Relaxed structures: Pb2HfSnO6

In Pb2HfSnO6 at 5 GPa, every Pb atom was replaced by Sr or Ba. Each began in the structure of Pb2HfSnO6, and the atoms and the lattice relaxed at 5 GPa within its symmetry.

Sr2HfSnO6 (P4/mmm), at 5 GPa, relaxed in r2SCAN (VASP):
{"group": "P4/mmm", "cell": {"a": 4.057, "c": 8.068}, "sites": [["Hf", "1c", 0.5, 0.5, 0], ["O", "2e", 0, 0.5, 0.5], ["O", "2f", 0, 0.5, 0], ["O", "2h", 0.5, 0.5, 0.2514], ["Sn", "1d", 0.5, 0.5, 0.5], ["Sr", "2g", 0, 0, 0.2525]]}
